Computed properties of AlInB4SbAs5 (Cm)

This crystal was built from Al2B4PAs5 (Cm; itself made from BAs by substitution) by replacing P by Sb, then replacing 50% of the Al by In in an ordered pattern.

How was it computed?
Structure relaxed by PBEsol in the program VASP. Also run on that structure: the hybrid HSE06 (VASP). Relaxed separately: the machine-learned potential PET-OMAD-S.

Computing times, on virtual CPUs of a shared Intel Xeon server
Method | k-points | One run
PBEsol (VASP) | 9×9×4 | 4.1 min on 2 CPUs
r2SCAN (VASP) | 9×9×4 | 3.2 min on 8 CPUs
HSE06 (VASP) | 10×10×4 | 3.4 h on 16 CPUs
PET-OMAD-S | n/a | under 1 s on 1 CPU
One run is the wall time to compute the 12-atom cell from scratch, at fixed geometry with those k-points, plus any analysis of its bands, orbitals and charges, which differs between methods. HSE06 (VASP) takes its exact exchange from every second k-point along each axis.

HSE06 tends to make a metal's bands too wide and its moments too large, so a GGA is often nearer to measurement. The density of states is a broadened average over interpolated bands, and can be 20% or more from the value at the Fermi level itself.

Where are the atoms?
The crystal is monoclinic, Cm (No. 8), with a = 13.447 Å, b = 3.554 Å, c = 9.209 Å, β = 105.3°. Its sites are B 2a (0.9850, 0, 0.383), 2a (0.2711, 0, 0.429), 2a (0.6529, 0, 0.666), 2a (0.9312, 0, 0.710); In 2a (0.3330, 0, 0.032); Al 2a (0.5867, 0, 0.043); Sb 2a (0.1114, 0, 0.258); As 2a (0.3957, 0, 0.329), 2a (0.7804, 0, 0.560), 2a (0.0588, 0, 0.609), 2a (0.4370, 0, 0.833), 2a (0.7069, 0, 0.900).

What does the calculation predict?
Formation energy (eV/atom): PBEsol gives 0.184, PET-OMAD-S gives 0.163
Volume per atom (Å³): PBEsol gives 17.69, PET-OMAD-S gives 17.66
Bulk modulus (GPa): PET-OMAD-S gives 92
Density of states within 0.4 eV of E_F (states/eV per atom): PBEsol gives 0.18, HSE06 gives 0.13

It has no band gap in PBEsol. It has none in HSE06 either. With 12×12×5 k-points in place of 9×9×4, PBEsol gives a density of states within 0.4 eV of E_F of 0.20 states/eV per atom.

What is known of its stability?
At 0 K, PET-OMAD-S finds no imaginary vibration in a supercell of 48 atoms. In PBEsol it is unstable against its elements.